Relaxed structures: UPd5Al2

Biaxial strain was applied to UPd5Al2 in the (110) plane. Positive strain is tensile. Indices refer to the conventional cell of the ordered crystal (I4/mmm). On the tetragonal axes of the simpler crystal in which Pd and U aren't told apart, (110) is of the type {100}. The atoms and the rest of the lattice relaxed, so that the only stress is the imposed one.

UPd5Al2 (I4/mmm), spin-polarized, relaxed in PBEsol:
{"group": "I4/mmm", "cell": {"a": 4.126, "c": 14.683}, "sites": [["Al", "4e", 0, 0, 0.2535], ["Pd", "2b", 0, 0, 0.5], ["Pd", "8g", 0, 0.5, 0.1424], ["U", "2a", 0, 0, 0]]}

UPd5Al2 (I4/mmm), +0.75% biaxial strain in the (110) plane, spin-polarized, relaxed in PBEsol:
{"group": "Fmmm", "cell": {"a": 5.787, "b": 5.879, "c": 14.793}, "sites": [["Al", "8i", 0, 0, 0.2535], ["Pd", "4b", 0, 0, 0.5], ["Pd", "16j", 0.25, 0.25, 0.1424], ["U", "4a", 0, 0, 0]]}

UPd5Al2 (I4/mmm), +1.5% biaxial strain in the (110) plane, spin-polarized, relaxed in PBEsol:
{"group": "Fmmm", "cell": {"a": 5.743, "b": 5.923, "c": 14.903}, "sites": [["Al", "8i", 0, 0, 0.2534], ["Pd", "4b", 0, 0, 0.5], ["Pd", "16j", 0.25, 0.25, 0.1425], ["U", "4a", 0, 0, 0]]}

UPd5Al2 (I4/mmm), +2.25% biaxial strain in the (110) plane, spin-polarized, relaxed in PBEsol:
{"group": "Fmmm", "cell": {"a": 5.703, "b": 5.967, "c": 15.014}, "sites": [["Al", "8i", 0, 0, 0.2534], ["Pd", "4b", 0, 0, 0.5], ["Pd", "16j", 0.25, 0.25, 0.1425], ["U", "4a", 0, 0, 0]]}

UPd5Al2 (I4/mmm), +2.25% biaxial strain in the (110) plane, other dimensions held, spin-polarized, relaxed in PBEsol:
{"group": "Fmmm", "cell": {"a": 5.835, "b": 5.967, "c": 15.014}, "sites": [["Al", "8i", 0, 0, 0.2537], ["Pd", "4b", 0, 0, 0.5], ["Pd", "16j", 0.25, 0.25, 0.1432], ["U", "4a", 0, 0, 0]]}
